BiGaTa2Se8 (P2)

BiGaTa2Se8 was derived from BiInTa2Se8 (P2; itself made from HfTeSe4 by substitution) by replacing In by Ga.

Structure relaxed by PBE+D3(BJ) in the program VASP.

Computing times, on virtual CPUs of a shared server
Method | k-points | One run
PBE+D3(BJ) (VASP) | 4×3×4 | 4 min on 2 CPUs
One run is the wall time to compute the 12-atom cell from scratch, at fixed geometry with those k-points, plus any analysis of its bands, orbitals and charges, which differs between methods.

Monoclinic, P2 (No. 3), with a = 5.879 Å, b = 7.922 Å, c = 6.345 Å, β = 91.6°
Se 2e (0.272, 0.984, 0.682), 2e (0.263, 0.772, 0.187), 2e (0.237, 0.535, 0.705), 2e (0.273, 0.226, 0.140)
Ga 1a (0, 0.441, 0)
Ta 1a (0, 0.983, 0), 1b (0, 0.778, 1/2)
Bi 1b (0, 0.265, 1/2)

Ta has 6 Se at 2.54 to 2.69 Å; Ga has 4 Se at 2.48 to 2.49 Å; Bi has 6 Se at 2.84 to 2.96 Å.

Property | PBE+D3(BJ)
Formation energy (eV/atom) | −0.514
Volume per atom (Å³) | 24.62

It has no band gap in PBE+D3(BJ).